Monoclinic MoRuNi from first principles

The starting structure is that of Ru (P6_3/mmc), with 1/3 of the Ru replaced by Ni and 1/3 of the Ru replaced by Mo in one ordered arrangement.

VASP relaxed the cell in r2SCAN, with PBE PAW potentials (Ni, Mo_sv, Ru_pv), a 450 eV cutoff, Gaussian smearing of 0.1 eV. A copy was also relaxed with the machine-learned potential MACE-MPA-0.

Computing times, on virtual CPUs of a shared Intel Xeon server
Method | k-points | One run
r2SCAN (VASP) | 15×15×7 | 6.2 min on 16 CPUs
MACE-MPA-0 | n/a | under 1 s on 1 CPU
One run is the wall time to compute the 6-atom cell from scratch, at fixed geometry with those k-points, plus any analysis of its bands, orbitals and charges, which differs between methods.

The properties listed below are for a state with no moment on Ni. The density of states is a broadened average over interpolated bands, and can be 20% or more from the value at the Fermi level itself.

Property | r2SCAN | MACE-MPA-0
Formation energy (eV/atom) | 0.113 | 0.044
Volume per atom (Å³) | 13.30 | 13.48
Bulk modulus (GPa) | n/a | 227
Density of states at E_F (states/eV per atom) | 1.00 | n/a

It has no band gap in r2SCAN, and the states at the Fermi level are mainly Ru d, Ni d and Mo d.

At 0 K, MACE-MPA-0 finds a vibration that is very soft or unstable. In r2SCAN it is unstable against its elements.

The crystal is monoclinic (C2/m). Its primitive cell in extended XYZ format, in Å:
6
Lattice="4.8058 -1.3817 -0.0241 4.8058 1.3817 -0.0241 -1.493 0 6.0177" pbc="T T T"
Ni 7.532 0 2.772
Ni 0.586 0 3.198
Mo 6.479 0 5.112
Mo 1.64 0 0.858
Ru 4.237 0 1.235
Ru 3.881 0 4.734